Relaxed structures: MgO

Films of MgO with (110) faces were cut to different thicknesses. Each has the bulk's composition, and bare surfaces. The in-plane lattice was held at the bulk's, and all atoms relaxed.

The (110) surface of MgO (Fm-3m), 6.0 Å film, relaxed in PBEsol (Quantum ESPRESSO):
8
Lattice="2.9815 0 0 0 4.2164 0 0 0 17.4651" pbc="T T F"
O 1.491 0 6.541
Mg 1.491 2.108 6.64
Mg 0 0 7.884
O 0 2.108 7.963
O 1.491 0 9.502
Mg 1.491 2.108 9.581
Mg 0 0 10.825
O 0 2.108 10.924

The (110) surface of MgO (Fm-3m), 8.9 Å film, relaxed in PBEsol (Quantum ESPRESSO):
12
Lattice="2.9815 0 0 0 4.2164 0 0 0 20.4418" pbc="T T F"
O 1.491 0 6.538
Mg 1.491 2.108 6.625
Mg 0 0 7.905
O 0 2.108 7.966
O 1.491 0 9.484
Mg 1.491 2.108 9.513
Mg 0 0 10.929
O 0 2.108 10.958
O 1.491 0 12.476
Mg 1.491 2.108 12.537
Mg 0 0 13.817
O 0 2.108 13.904

The (110) surface of MgO (Fm-3m), 11.9 Å film, relaxed in PBEsol (Quantum ESPRESSO):
16
Lattice="2.9815 0 0 0 4.2164 0 0 0 23.4186" pbc="T T F"
O 1.491 0 6.536
Mg 1.491 2.108 6.621
Mg 0 0 7.907
O 0 2.108 7.964
O 1.491 0 9.48
Mg 1.491 2.108 9.501
Mg 0 0 10.949
O 0 2.108 10.962
O 1.491 0 12.457
Mg 1.491 2.108 12.47
Mg 0 0 13.918
O 0 2.108 13.939
O 1.491 0 15.454
Mg 1.491 2.108 15.512
Mg 0 0 16.797
O 0 2.108 16.882

The (110) surface of MgO (Fm-3m), 14.9 Å film, relaxed in PBEsol (Quantum ESPRESSO):
20
Lattice="2.9815 0 0 0 4.2164 0 0 0 26.3953" pbc="T T F"
O 1.491 0 6.534
Mg 1.491 2.108 6.618
Mg 0 0 7.905
O 0 2.108 7.962
O 1.491 0 9.477
Mg 1.491 2.108 9.497
Mg 0 0 10.949
O 0 2.108 10.96
O 1.491 0 12.453
Mg 1.491 2.108 12.459
Mg 0 0 13.937
O 0 2.108 13.942
O 1.491 0 15.436
Mg 1.491 2.108 15.446
Mg 0 0 16.899
O 0 2.108 16.918
O 1.491 0 18.434
Mg 1.491 2.108 18.49
Mg 0 0 19.778
O 0 2.108 19.862
